Relaxed structures: ScAlN2

One point defect at a time was put into ScAlN2: Al vacancy; N-on-Al antisite; O interstitial. The perfect cell has 28 atoms. Its lattice was held, and the atoms relaxed.

A neutral Al vacancy in ScAlN2 (R-3m), 28-atom cell, spin-polarized, relaxed in PBEsol (VASP):
{"group": "R-3", "cell": {"a": 8.025, "c": 14.696}, "sites": [["Al", "18f", 0.0463, 0.2394, 0.6674], ["N", "6c", 0, 0, 0.2543], ["N", "18f", 0.0468, 0.2366, 0.4097], ["N", "18f", 0.0533, 0.2596, 0.9203], ["Sc", "3b", 0, 0, 0.5], ["Sc", "18f", 0.0508, 0.234, 0.1585]]}

A neutral N-on-Al antisite in ScAlN2 (R-3m), 28-atom cell, relaxed in PBEsol (VASP):
28
Lattice="3.0331 3.5024 4.8988 4.5497 -0.8756 -4.8988 -1.5166 4.378 -4.8988" pbc="T T T"
N 3.053 3.558 -6.028
Al 2.989 1.736 -4.878
Al 1.528 4.396 -4.892
Al 4.544 4.194 -4.812
N 1.526 2.667 -3.754
N 3.09 5.271 -3.805
N 2.878 0.091 -3.672
N 4.536 2.607 -3.711
N 6.055 5.127 -3.725
N 0.106 5.374 -3.667
Sc 4.5 0.816 -2.575
Sc -0.004 3.578 -2.549
Sc 4.602 6.163 -2.54
Sc 3.034 3.472 -2.39
Sc 6.1 3.596 -2.416
Sc 1.654 6.099 -2.445
Sc 1.464 0.898 -2.275
N -0.043 1.917 -1.158
N 3.161 6.933 -1.168
N 3.06 1.787 -1.079
N 1.513 4.406 -1.094
N 4.55 4.355 -1.082
N 6.168 1.786 -1.04
N 7.074 2.302 -0.426
Al 3.032 5.309 0.029
Al 1.478 2.61 0.064
Al 4.393 2.772 0.139
N 3.002 3.527 1.227

A neutral O interstitial in ScAlN2 (R-3m), 28-atom cell, relaxed in PBEsol (VASP):
29
Lattice="3.0331 3.5024 4.8988 4.5497 -0.8756 -4.8988 -1.5166 4.378 -4.8988" pbc="T T T"
O 4.599 5.205 -6.129
N 2.941 3.386 -6.014
Al 4.557 -0.791 -4.894
Al 2.947 1.722 -4.919
Al 1.487 4.33 -4.923
Al 4.461 4.123 -4.771
N 1.461 2.624 -3.77
N -0.019 5.248 -3.822
N 3.023 5.205 -3.801
N 6.016 5.285 -3.826
N 2.997 0.057 -3.721
N 4.532 2.57 -3.735
Sc 1.553 6.118 -2.559
Sc 4.5 0.892 -2.467
Sc 6.069 3.607 -2.543
Sc 4.531 6.148 -2.487
Sc 1.486 0.893 -2.444
Sc -0.011 3.527 -2.441
Sc 2.996 3.492 -2.412
N 2.961 6.996 -1.166
N 3.033 1.715 -1.125
N -0.019 1.789 -1.136
N 5.997 2.203 -1.053
N 1.545 4.248 -1.121
N 4.492 4.401 -1.134
Al 1.503 2.583 -0.03
Al 4.466 2.716 0.005
Al 2.984 5.277 -0.047
N 3.007 3.499 1.128
